Relaxed structures: Ce2ZrO6

Biaxial strain was applied to Ce2ZrO6 in the (0001) plane. Positive strain is tensile. Indices refer to the conventional cell of the ordered crystal (P-3m1). On the cubic axes of the simpler crystal in which Zr and Ce aren't told apart, (0001) is of the type {111}. The atoms and the rest of the lattice relaxed, so that the only stress is the imposed one.

Ce2ZrO6 (P-3m1), -0.8% biaxial strain in the (0001) plane, relaxed in PBE (VASP):
{"group": "P-3m1", "cell": {"a": 3.77, "c": 9.279}, "sites": [["Ce", "2d", "1/3", "2/3", 0.3245], ["O", "2c", 0, 0, 0.234], ["O", "2d", "1/3", "2/3", 0.071], ["O", "2d", "1/3", "2/3", 0.5878], ["Zr", "1a", 0, 0, 0]]}

Ce2ZrO6 (P-3m1), +0.8% biaxial strain in the (0001) plane, relaxed in PBE (VASP):
{"group": "P-3m1", "cell": {"a": 3.831, "c": 9.11}, "sites": [["Ce", "2d", "1/3", "2/3", 0.3249], ["O", "2c", 0, 0, 0.2354], ["O", "2d", "1/3", "2/3", 0.0696], ["O", "2d", "1/3", "2/3", 0.588], ["Zr", "1a", 0, 0, 0]]}

Ce2ZrO6 (P-3m1), +1.6% biaxial strain in the (0001) plane, relaxed in PBE (VASP):
{"group": "P-3m1", "cell": {"a": 3.861, "c": 9.031}, "sites": [["Ce", "2d", "1/3", "2/3", 0.3251], ["O", "2c", 0, 0, 0.2361], ["O", "2d", "1/3", "2/3", 0.0689], ["O", "2d", "1/3", "2/3", 0.588], ["Zr", "1a", 0, 0, 0]]}

Ce2ZrO6 (P-3m1), +1.6% biaxial strain in the (0001) plane, other dimensions held, relaxed in PBE (VASP):
{"group": "P-3m1", "cell": {"a": 3.861, "c": 9.193}, "sites": [["Ce", "2d", "1/3", "2/3", 0.3244], ["O", "2c", 0, 0, 0.2345], ["O", "2d", "1/3", "2/3", 0.0698], ["O", "2d", "1/3", "2/3", 0.5886], ["Zr", "1a", 0, 0, 0]]}
